Computed properties of ZrGe2N4 (Cc)

The starting structure is that of Ge3N4 (I-43d), with 1/3 of the Ge replaced by Zr in one ordered arrangement.

HSE06: hybrid DFT (our DFT code), gave the structure
r2SCAN: meta-GGA DFT (our DFT code), relaxed for itself
SevenNet-0: machine-learned potential, relaxed for itself
r2SCAN+D3(BJ): meta-GGA DFT (our DFT code), relaxed for itself

Computing times, on virtual CPUs of a shared Intel Xeon server
Method | k-points | One run
HSE06 (our DFT code) | 6×6×5 | 2.9 min on 4 CPUs
r2SCAN (our DFT code) | 6×6×5 | 5.1 min on 1 CPU
r2SCAN+D3(BJ) (our DFT code) | 6×6×5 | 1.9 min on 1 CPU
SCAN+rVV10 (VASP) | 6×6×5 | not given
r2SCAN0 (our DFT code) | 2×2×2 | 71 s on 1 CPU
SevenNet-0 | n/a | under 1 s on 1 CPU
One run is the wall time to compute the 14-atom cell from scratch, at fixed geometry with those k-points, plus any analysis of its bands, orbitals and charges, which differs between methods. Semilocal runs correct the energies, forces and stresses of r2SCAN0 (our DFT code) for a coarse k-mesh, and a single run's time leaves them out.

The crystal is monoclinic, Cc (No. 9), with a = 6.427 Å, b = 9.951 Å, c = 5.874 Å, β = 118.5°. Its sites are N 4a (0.495, 0.504, 0.408), 4a (0.480, 0.016, 0.631), 4a (0.242, 0.732, 0.487), 4a (0.263, 0.732, 0.029); Ge 4a (0.234, 0.604, 0.255), 4a (0.084, 0.306, 0.164); Zr 4a (0.202, 0.080, 0.776). Zr has 6 N at 2.01 to 2.52 Å; Ge has 4 N at 1.78 to 1.97 Å.

Property | Method and value
Formation energy (eV/atom) | HSE06 gives −0.499, r2SCAN gives −0.602, SevenNet-0 gives −0.453, r2SCAN+D3(BJ) gives −0.658
Bulk modulus (GPa) | SevenNet-0 gives 108
Shear modulus (GPa) | SevenNet-0 gives 60

In VASP, PBEsol gives a formation energy of −0.613 eV/atom (while in our DFT code it gives −0.566 eV/atom). PBEsol in our DFT code disagrees on the shear modulus, giving 90 GPa.

At 0 K, PBEsol in our DFT code finds no imaginary vibration at the zone centre.